Relaxed structures: ScHf3Al8

One point defect at a time was put into ScHf3Al8: Al vacancy (site 2 of 4); Al vacancy (site 3 of 4); N interstitial. The perfect cell has 36 atoms. Its lattice was held, and the atoms relaxed.

A neutral Al vacancy (site 2 of 4) in ScHf3Al8 (P3m1), 36-atom cell, relaxed in r2SCAN:
{"group": "P31m", "cell": {"a": 9.084, "c": 8.699}, "sites": [["Al", "1a", 0, 0, 0.4348], ["Al", "2b", "1/3", "2/3", 0.4336], ["Al", "2b", "1/3", "2/3", 0.9338], ["Al", "3c", 0, 0.1663, 0.7013], ["Al", "3c", 0, 0.833, 0.1694], ["Al", "6d", 0.1627, 0.6689, 0.1875], ["Al", "6d", 0.163, 0.4937, 0.6807], ["Hf", "3c", 0, 0.332, 0.37], ["Hf", "3c", 0, 0.6594, 0.8645], ["Hf", "3c", 0, 0.668, 0.4993], ["Sc", "3c", 0, 0.3377, 0.0012]]}

A neutral Al vacancy (site 2 of 4) in ScHf3Al8 (P3m1), 36-atom cell, relaxed in PBEsol:
{"group": "P31m", "cell": {"a": 9.05, "c": 8.676}, "sites": [["Al", "1a", 0, 0, 0.4348], ["Al", "2b", "1/3", "2/3", 0.4337], ["Al", "2b", "1/3", "2/3", 0.9339], ["Al", "3c", 0, 0.166, 0.7047], ["Al", "3c", 0, 0.8334, 0.1658], ["Al", "6d", 0.1627, 0.6692, 0.1875], ["Al", "6d", 0.163, 0.4933, 0.6806], ["Hf", "3c", 0, 0.3317, 0.3696], ["Hf", "3c", 0, 0.6589, 0.8646], ["Hf", "3c", 0, 0.6682, 0.4995], ["Sc", "3c", 0, 0.3385, 0.0015]]}

A neutral Al vacancy (site 3 of 4) in ScHf3Al8 (P3m1), 36-atom cell, relaxed in r2SCAN:
35
Lattice="0 0 8.6988 7.8671 4.5421 0 0 9.0842 0" pbc="T T T"
Sc 0.011 9.078 0.02
Al 1.26 2.223 1.624
Al 0.021 4.498 1.628
Al 5.19 4.545 1.619
Al 1.566 6.736 1.628
Al 6.526 6.859 1.619
Al 2.816 8.902 1.628
Al 3.982 11.359 1.628
Al 6.572 11.423 1.624
Hf 2.591 4.482 3.247
Hf 0.003 9.082 3.221
Hf 5.281 9.141 3.247
Al 5.098 6.141 3.678
Al 0.021 6.074 3.76
Al 2.618 10.571 3.76
Hf 5.24 3.033 4.35
Hf 7.86 7.572 4.35
Hf 2.598 7.584 4.377
Al 1.265 0.747 5.934
Al 2.615 3.059 5.937
Al 1.331 5.279 5.936
Al 3.892 5.285 5.925
Al 6.547 5.304 5.911
Al 5.236 7.613 5.925
Al 3.961 9.835 5.936
Al 6.526 9.832 5.937
Al 7.853 12.157 5.934
Hf 5.239 3.038 7.533
Hf 2.598 7.584 7.496
Hf 7.856 7.57 7.533
Al 0.023 6.071 8.144
Al 2.621 10.571 8.144
Al 5.139 6.117 8.183
Sc 2.603 4.49 8.687
Sc 5.28 9.127 8.687

A neutral Al vacancy (site 3 of 4) in ScHf3Al8 (P3m1), 36-atom cell, relaxed in PBEsol:
35
Lattice="0 0 8.676 7.8376 4.525 0 0 9.0501 0" pbc="T T T"
Sc 0.009 9.045 0.021
Al 1.252 2.205 1.619
Al 0.027 4.48 1.622
Al 5.159 4.532 1.613
Al 1.594 6.693 1.62
Al 6.493 6.842 1.613
Al 2.838 8.848 1.62
Al 3.971 11.312 1.622
Al 6.554 11.389 1.619
Hf 2.58 4.458 3.239
Hf 0.001 9.049 3.212
Hf 5.267 9.112 3.239
Al 0.027 6.054 3.748
Al 5.056 6.131 3.657
Al 2.608 10.524 3.748
Hf 5.219 3.024 4.339
Hf 7.828 7.543 4.339
Hf 2.584 7.558 4.366
Al 1.256 0.746 5.921
Al 2.604 3.047 5.922
Al 1.324 5.259 5.922
Al 3.874 5.266 5.911
Al 6.518 5.287 5.894
Al 5.214 7.587 5.911
Al 3.946 9.799 5.922
Al 6.501 9.796 5.922
Al 7.82 12.114 5.921
Hf 5.219 3.03 7.513
Hf 7.823 7.54 7.513
Hf 2.586 7.557 7.477
Al 0.028 6.052 8.127
Al 2.611 10.525 8.127
Al 5.101 6.105 8.171
Sc 2.592 4.464 8.663
Sc 5.267 9.099 8.663

A neutral N interstitial in ScHf3Al8 (P3m1), 36-atom cell, relaxed in r2SCAN:
37
Lattice="0 0 8.6988 7.8671 4.5421 0 0 9.0842 0" pbc="T T T"
Sc 5.217 9.092 0.037
Al 1.274 2.31 1.602
Al 3.943 2.335 1.618
Al 5.239 4.526 1.602
Al 6.596 6.824 1.618
Al 3.948 6.878 1.684
Al 7.823 9.039 1.668
Al 2.665 9.099 1.684
Al 6.475 11.375 1.668
Al 1.327 6.845 1.779
Hf 0.003 0.005 3.209
Hf 2.608 4.577 3.209
Hf 5.24 9.105 3.249
Al 2.609 1.563 3.777
Al 5.261 6.055 3.777
Al 7.813 10.59 3.782
Hf 5.217 3.06 4.338
Hf 2.616 7.59 4.329
Hf 7.861 7.565 4.338
Al 1.284 0.75 5.934
Al 2.612 3.093 5.944
Al 1.306 5.267 5.87
Al 3.894 5.314 5.934
Al 6.587 5.292 5.944
Al 5.289 7.627 5.893
Al 6.516 9.842 5.912
Al 3.985 9.887 5.893
Al 7.817 12.159 5.87
Hf 2.777 7.683 7.44
Hf 0.003 3.041 7.539
Hf 5.237 3.059 7.539
Al 2.619 1.544 8.125
Al 5.249 6.074 8.125
Al 7.664 10.505 8.108
N 1.353 6.86 8.596
Sc 2.52 4.738 8.683
Sc 0.098 8.932 8.683

A neutral N interstitial in ScHf3Al8 (P3m1), 36-atom cell, relaxed in PBEsol:
37
Lattice="0 0 8.676 7.8376 4.525 0 0 9.0501 0" pbc="T T T"
Sc 5.193 9.055 0.038
Al 1.269 2.301 1.593
Al 3.928 2.327 1.611
Al 5.22 4.508 1.593
Al 6.571 6.798 1.611
Al 3.928 6.85 1.674
Al 7.795 9.006 1.666
Al 2.651 9.062 1.674
Al 6.452 11.333 1.666
Al 1.32 6.819 1.786
Hf 0.003 0.005 3.2
Hf 2.598 4.56 3.2
Hf 5.22 9.07 3.239
Al 2.598 1.56 3.765
Al 5.242 6.03 3.765
Al 7.781 10.549 3.78
Hf 5.197 3.05 4.328
Hf 7.832 7.536 4.328
Hf 2.608 7.562 4.318
Al 1.279 0.748 5.919
Al 2.601 3.084 5.929
Al 1.304 5.253 5.866
Al 3.88 5.293 5.919
Al 6.563 5.271 5.929
Al 5.273 7.598 5.876
Al 6.49 9.804 5.896
Al 3.971 9.852 5.876
Al 7.794 12.113 5.866
Hf 2.776 7.659 7.41
Hf 0.004 3.028 7.52
Hf 5.217 3.049 7.52
Al 2.611 1.537 8.102
Al 5.229 6.052 8.102
Al 7.619 10.455 8.094
N 1.35 6.836 8.567
Sc 2.501 4.737 8.661
Sc 0.107 8.882 8.661
